Relaxed structures: Hf4RhPd

Films of Hf4RhPd with (100) faces were cut to different thicknesses. Each has the bulk's composition, and bare surfaces. Indices refer to the conventional cell of the ordered crystal (Cmmm). On the tetragonal axes of the simpler crystal in which Rh and Pd aren't told apart, (100) is of the type {110}. The in-plane lattice was held at the bulk's, and all atoms relaxed.

Hf4RhPd (Cmmm), relaxed in PBEsol:
{"group": "Cmmm", "cell": {"a": 4.603, "b": 10.475, "c": 4.602}, "sites": [["Hf", "4i", 0, 0.3433, 0], ["Hf", "4j", 0, 0.1558, 0.5], ["Pd", "2c", 0, 0.5, 0.5], ["Rh", "2a", 0, 0, 0]]}

The (100) surface of Hf4RhPd (Cmmm), 4.6 Å film, relaxed in r2SCAN:
12
Lattice="10.6054 0 0 0 4.6244 0 0 0 15.2993" pbc="T T F"
Pd 0 2.312 6.515
Hf 1.612 0 6.621
Hf 8.994 0 6.621
Hf 3.716 2.312 6.595
Hf 6.889 2.312 6.595
Rh 5.303 0 6.676
Rh 0 0 8.623
Hf 3.691 0 8.678
Hf 6.914 0 8.678
Hf 1.587 2.312 8.704
Hf 9.019 2.312 8.704
Pd 5.303 2.312 8.784

The (100) surface of Hf4RhPd (Cmmm), 4.6 Å film, relaxed in PBEsol:
12
Lattice="10.4744 0 0 0 4.6018 0 0 0 15.2993" pbc="T T F"
Pd 0 2.301 6.496
Hf 1.59 0 6.625
Hf 8.885 0 6.625
Hf 3.667 2.301 6.6
Hf 6.807 2.301 6.6
Rh 5.237 0 6.66
Rh 0 0 8.639
Hf 3.648 0 8.674
Hf 6.827 0 8.674
Hf 1.57 2.301 8.699
Hf 8.904 2.301 8.699
Pd 5.237 2.301 8.803

The (100) surface of Hf4RhPd (Cmmm), 6.9 Å film, relaxed in r2SCAN:
18
Lattice="10.6054 0 0 0 4.6244 0 0 0 17.5986" pbc="T T F"
Hf 3.747 2.312 6.517
Hf 6.859 2.312 6.517
Hf 1.581 0 6.634
Hf 9.024 0 6.634
Pd 0 2.312 6.583
Rh 5.303 0 6.653
Rh 0 0 8.799
Hf 3.659 0 8.799
Hf 6.947 0 8.799
Hf 1.737 2.312 8.799
Pd 5.303 2.312 8.799
Hf 8.868 2.312 8.799
Rh 5.303 0 10.946
Hf 1.581 0 10.965
Hf 9.024 0 10.965
Pd 0 2.312 11.016
Hf 3.747 2.312 11.082
Hf 6.859 2.312 11.082

The (100) surface of Hf4RhPd (Cmmm), 6.9 Å film, relaxed in PBEsol:
18
Lattice="10.4744 0 0 0 4.6018 0 0 0 17.5986" pbc="T T F"
Hf 3.695 2.301 6.516
Hf 6.779 2.301 6.516
Hf 1.563 0 6.637
Hf 8.911 0 6.637
Pd 0 2.301 6.584
Rh 5.237 0 6.661
Rh 0 0 8.799
Hf 3.61 0 8.799
Hf 6.864 0 8.799
Hf 1.717 2.301 8.799
Pd 5.237 2.301 8.799
Hf 8.757 2.301 8.799
Rh 5.237 0 10.937
Hf 1.563 0 10.961
Hf 8.911 0 10.961
Pd 0 2.301 11.015
Hf 3.695 2.301 11.082
Hf 6.779 2.301 11.082

The (100) surface of Hf4RhPd (Cmmm), 9.2 Å film, relaxed in r2SCAN:
24
Lattice="10.6054 0 0 0 4.6244 0 0 0 19.898" pbc="T T F"
Pd 0 2.312 6.505
Hf 1.582 0 6.617
Hf 9.023 0 6.617
Hf 3.747 2.312 6.55
Hf 6.859 2.312 6.55
Rh 5.303 0 6.651
Rh 0 0 8.748
Hf 3.633 0 8.783
Hf 6.972 0 8.783
Hf 1.691 2.312 8.759
Pd 5.303 2.312 8.816
Hf 8.914 2.312 8.759
Hf 1.669 0 11.115
Rh 5.303 0 11.15
Hf 8.936 0 11.115
Pd 0 2.312 11.082
Hf 3.611 2.312 11.139
Hf 6.994 2.312 11.139
Rh 0 0 13.247
Hf 3.72 0 13.281
Hf 6.885 0 13.281
Hf 1.556 2.312 13.348
Hf 9.049 2.312 13.348
Pd 5.303 2.312 13.393

The (100) surface of Hf4RhPd (Cmmm), 9.2 Å film, relaxed in PBEsol:
24
Lattice="10.4744 0 0 0 4.6018 0 0 0 19.898" pbc="T T F"
Pd 0 2.301 6.507
Hf 1.558 0 6.632
Hf 8.916 0 6.632
Hf 3.698 2.301 6.563
Hf 6.776 2.301 6.563
Rh 5.237 0 6.654
Rh 0 0 8.779
Hf 3.588 0 8.784
Hf 6.886 0 8.784
Hf 1.671 2.301 8.76
Pd 5.237 2.301 8.834
Hf 8.804 2.301 8.76
Hf 1.649 0 11.114
Rh 5.237 0 11.119
Hf 8.825 0 11.114
Pd 0 2.301 11.064
Hf 3.567 2.301 11.138
Hf 6.908 2.301 11.138
Rh 0 0 13.244
Hf 3.679 0 13.266
Hf 6.796 0 13.266
Hf 1.539 2.301 13.335
Hf 8.936 2.301 13.335
Pd 5.237 2.301 13.391
